Relaxed structures: Sr2CaRuO6

Biaxial strain was applied to Sr2CaRuO6 in the (001) plane. Positive strain is tensile. The atoms and the rest of the lattice relaxed, so that the only stress is the imposed one.

Sr2CaRuO6 (I4/m), spin-polarized, unstable to distortion according to a learned potential, relaxed in PBEsol (VASP):
{"group": "I4/m", "cell": {"a": 5.667, "c": 8.336}, "sites": [["Ca", "2a", 0, 0, 0], ["O", "4e", 0, 0, 0.2681], ["O", "8h", 0.1632, 0.7074, 0.5], ["Ru", "2b", 0, 0, 0.5], ["Sr", "4d", 0, 0.5, 0.25]]}

Sr2CaRuO6 (I4/m), spin-polarized, unstable to distortion according to a learned potential, relaxed in LDA (our DFT code):
{"group": "I4/m", "cell": {"a": 5.589, "c": 8.232}, "sites": [["Ca", "2a", 0, 0, 0], ["O", "4e", 0, 0, 0.2676], ["O", "8h", 0.1629, 0.7053, 0.5], ["Ru", "2b", 0, 0, 0.5], ["Sr", "4d", 0, 0.5, 0.25]]}

Sr2CaRuO6 (I4/m), spin-polarized, unstable to distortion according to a learned potential, relaxed in HSE06 (our DFT code):
{"group": "I4/m", "cell": {"a": 5.658, "c": 8.42}, "sites": [["Ca", "2a", 0, 0, 0], ["O", "4e", 0, 0, 0.2682], ["O", "8h", 0.1592, 0.7103, 0.5], ["Ru", "2b", 0, 0, 0.5], ["Sr", "4d", 0, 0.5, 0.25]]}

Sr2CaRuO6 (I4/m), spin-polarized, unstable to distortion according to a learned potential, relaxed in HSE12s (our DFT code):
{"group": "I4/m", "cell": {"a": 5.633, "c": 8.379}, "sites": [["Ca", "2a", 0, 0, 0], ["O", "4e", 0, 0, 0.2686], ["O", "8h", 0.1593, 0.7114, 0.5], ["Ru", "2b", 0, 0, 0.5], ["Sr", "4d", 0, 0.5, 0.25]]}

Sr2CaRuO6 (I4/m), -0.8% biaxial strain in the (001) plane, spin-polarized, relaxed in r2SCAN (our DFT code):
{"group": "I4/m", "cell": {"a": 5.634, "c": 8.446}, "sites": [["Ca", "2a", 0, 0, 0], ["O", "4e", 0, 0, 0.2682], ["O", "8h", 0.1605, 0.7056, 0.5], ["Ru", "2b", 0, 0, 0.5], ["Sr", "4d", 0, 0.5, 0.25]]}

Sr2CaRuO6 (I4/m), -0.8% biaxial strain in the (001) plane, spin-polarized, relaxed in PBEsol (VASP):
{"group": "I4/m", "cell": {"a": 5.621, "c": 8.383}, "sites": [["Ca", "2a", 0, 0, 0], ["O", "4e", 0, 0, 0.2682], ["O", "8h", 0.161, 0.7046, 0.5], ["Ru", "2b", 0, 0, 0.5], ["Sr", "4d", 0, 0.5, 0.25]]}

Sr2CaRuO6 (I4/m), -0.8% biaxial strain in the (001) plane, spin-polarized, relaxed in LDA (our DFT code):
{"group": "I4/m", "cell": {"a": 5.544, "c": 8.276}, "sites": [["Ca", "2a", 0, 0, 0], ["O", "4e", 0, 0, 0.2677], ["O", "8h", 0.1607, 0.7024, 0.5], ["Ru", "2b", 0, 0, 0.5], ["Sr", "4d", 0, 0.5, 0.25]]}

Sr2CaRuO6 (I4/m), -0.8% biaxial strain in the (001) plane, spin-polarized, relaxed in HSE06 (our DFT code):
{"group": "I4/m", "cell": {"a": 5.612, "c": 8.463}, "sites": [["Ca", "2a", 0, 0, 0], ["O", "4e", 0, 0, 0.2685], ["O", "8h", 0.1579, 0.7077, 0.5], ["Ru", "2b", 0, 0, 0.5], ["Sr", "4d", 0, 0.5, 0.25]]}

Sr2CaRuO6 (I4/m), -0.8% biaxial strain in the (001) plane, spin-polarized, relaxed in HSE12s (our DFT code):
{"group": "I4/m", "cell": {"a": 5.588, "c": 8.422}, "sites": [["Ca", "2a", 0, 0, 0], ["O", "4e", 0, 0, 0.2689], ["O", "8h", 0.158, 0.7089, 0.5], ["Ru", "2b", 0, 0, 0.5], ["Sr", "4d", 0, 0.5, 0.25]]}

Sr2CaRuO6 (I4/m), -1.6% biaxial strain in the (001) plane, spin-polarized, relaxed in r2SCAN (our DFT code):
{"group": "I4/m", "cell": {"a": 5.589, "c": 8.494}, "sites": [["Ca", "2a", 0, 0, 0], ["O", "4e", 0, 0, 0.2683], ["O", "8h", 0.1585, 0.7028, 0.5], ["Ru", "2b", 0, 0, 0.5], ["Sr", "4d", 0, 0.5, 0.25]]}

Sr2CaRuO6 (I4/m), -1.6% biaxial strain in the (001) plane, spin-polarized, relaxed in PBEsol (VASP):
{"group": "I4/m", "cell": {"a": 5.576, "c": 8.432}, "sites": [["Ca", "2a", 0, 0, 0], ["O", "4e", 0, 0, 0.2683], ["O", "8h", 0.1587, 0.7017, 0.5], ["Ru", "2b", 0, 0, 0.5], ["Sr", "4d", 0, 0.5, 0.25]]}

Sr2CaRuO6 (I4/m), -1.6% biaxial strain in the (001) plane, spin-polarized, relaxed in LDA (our DFT code):
{"group": "I4/m", "cell": {"a": 5.5, "c": 8.322}, "sites": [["Ca", "2a", 0, 0, 0], ["O", "4e", 0, 0, 0.2679], ["O", "8h", 0.1584, 0.6995, 0.5], ["Ru", "2b", 0, 0, 0.5], ["Sr", "4d", 0, 0.5, 0.25]]}

Sr2CaRuO6 (I4/m), -1.6% biaxial strain in the (001) plane, spin-polarized, relaxed in HSE06 (our DFT code):
{"group": "I4/m", "cell": {"a": 5.567, "c": 8.508}, "sites": [["Ca", "2a", 0, 0, 0], ["O", "4e", 0, 0, 0.2688], ["O", "8h", 0.1564, 0.7052, 0.5], ["Ru", "2b", 0, 0, 0.5], ["Sr", "4d", 0, 0.5, 0.25]]}

Sr2CaRuO6 (I4/m), -1.6% biaxial strain in the (001) plane, spin-polarized, relaxed in HSE12s (our DFT code):
{"group": "I4/m", "cell": {"a": 5.543, "c": 8.466}, "sites": [["Ca", "2a", 0, 0, 0], ["O", "4e", 0, 0, 0.2692], ["O", "8h", 0.1566, 0.7063, 0.5], ["Ru", "2b", 0, 0, 0.5], ["Sr", "4d", 0, 0.5, 0.25]]}

Sr2CaRuO6 (I4/m), -2.4% biaxial strain in the (001) plane, spin-polarized, relaxed in r2SCAN (our DFT code):
{"group": "I4/m", "cell": {"a": 5.543, "c": 8.543}, "sites": [["Ca", "2a", 0, 0, 0], ["O", "4e", 0, 0, 0.2686], ["O", "8h", 0.1564, 0.7, 0.5], ["Ru", "2b", 0, 0, 0.5], ["Sr", "4d", 0, 0.5, 0.25]]}

Sr2CaRuO6 (I4/m), -2.4% biaxial strain in the (001) plane, spin-polarized, relaxed in PBEsol (VASP):
{"group": "I4/m", "cell": {"a": 5.531, "c": 8.482}, "sites": [["Ca", "2a", 0, 0, 0], ["O", "4e", 0, 0, 0.2685], ["O", "8h", 0.1564, 0.6987, 0.5], ["Ru", "2b", 0, 0, 0.5], ["Sr", "4d", 0, 0.5, 0.25]]}

Sr2CaRuO6 (I4/m), -2.4% biaxial strain in the (001) plane, spin-polarized, relaxed in LDA (our DFT code):
{"group": "I4/m", "cell": {"a": 5.455, "c": 8.371}, "sites": [["Ca", "2a", 0, 0, 0], ["O", "4e", 0, 0, 0.268], ["O", "8h", 0.156, 0.6964, 0.5], ["Ru", "2b", 0, 0, 0.5], ["Sr", "4d", 0, 0.5, 0.25]]}

Sr2CaRuO6 (I4/m), -2.4% biaxial strain in the (001) plane, spin-polarized, relaxed in HSE06 (our DFT code):
{"group": "I4/m", "cell": {"a": 5.522, "c": 8.555}, "sites": [["Ca", "2a", 0, 0, 0], ["O", "4e", 0, 0, 0.2691], ["O", "8h", 0.1549, 0.7025, 0.5], ["Ru", "2b", 0, 0, 0.5], ["Sr", "4d", 0, 0.5, 0.25]]}

Sr2CaRuO6 (I4/m), -2.4% biaxial strain in the (001) plane, spin-polarized, relaxed in HSE12s (our DFT code):
{"group": "I4/m", "cell": {"a": 5.498, "c": 8.512}, "sites": [["Ca", "2a", 0, 0, 0], ["O", "4e", 0, 0, 0.2696], ["O", "8h", 0.155, 0.7036, 0.5], ["Ru", "2b", 0, 0, 0.5], ["Sr", "4d", 0, 0.5, 0.25]]}

Sr2CaRuO6 (I4/m), -2.4% biaxial strain in the (001) plane, other dimensions held, spin-polarized, relaxed in r2SCAN (our DFT code):
{"group": "I4/m", "cell": {"a": 5.543, "c": 8.399}, "sites": [["Ca", "2a", 0, 0, 0], ["O", "4e", 0, 0, 0.2674], ["O", "8h", 0.1585, 0.7012, 0.5], ["Ru", "2b", 0, 0, 0.5], ["Sr", "4d", 0, 0.5, 0.25]]}

Sr2CaRuO6 (I4/m), -2.4% biaxial strain in the (001) plane, other dimensions held, spin-polarized, relaxed in PBEsol (VASP):
{"group": "I4/m", "cell": {"a": 5.531, "c": 8.336}, "sites": [["Ca", "2a", 0, 0, 0], ["O", "4e", 0, 0, 0.2673], ["O", "8h", 0.1588, 0.7001, 0.5], ["Ru", "2b", 0, 0, 0.5], ["Sr", "4d", 0, 0.5, 0.25]]}

Sr2CaRuO6 (I4/m), -2.4% biaxial strain in the (001) plane, other dimensions held, spin-polarized, relaxed in LDA (our DFT code):
{"group": "I4/m", "cell": {"a": 5.455, "c": 8.231}, "sites": [["Ca", "2a", 0, 0, 0], ["O", "4e", 0, 0, 0.2669], ["O", "8h", 0.1585, 0.6979, 0.5], ["Ru", "2b", 0, 0, 0.5], ["Sr", "4d", 0, 0.5, 0.25]]}

Sr2CaRuO6 (I4/m), -2.4% biaxial strain in the (001) plane, other dimensions held, spin-polarized, relaxed in HSE06 (our DFT code):
{"group": "I4/m", "cell": {"a": 5.522, "c": 8.421}, "sites": [["Ca", "2a", 0, 0, 0], ["O", "4e", 0, 0, 0.2679], ["O", "8h", 0.1563, 0.7033, 0.5], ["Ru", "2b", 0, 0, 0.5], ["Sr", "4d", 0, 0.5, 0.25]]}

Sr2CaRuO6 (I4/m), -2.4% biaxial strain in the (001) plane, other dimensions held, spin-polarized, relaxed in HSE12s (our DFT code):
{"group": "I4/m", "cell": {"a": 5.498, "c": 8.381}, "sites": [["Ca", "2a", 0, 0, 0], ["O", "4e", 0, 0, 0.2683], ["O", "8h", 0.1564, 0.7044, 0.5], ["Ru", "2b", 0, 0, 0.5], ["Sr", "4d", 0, 0.5, 0.25]]}
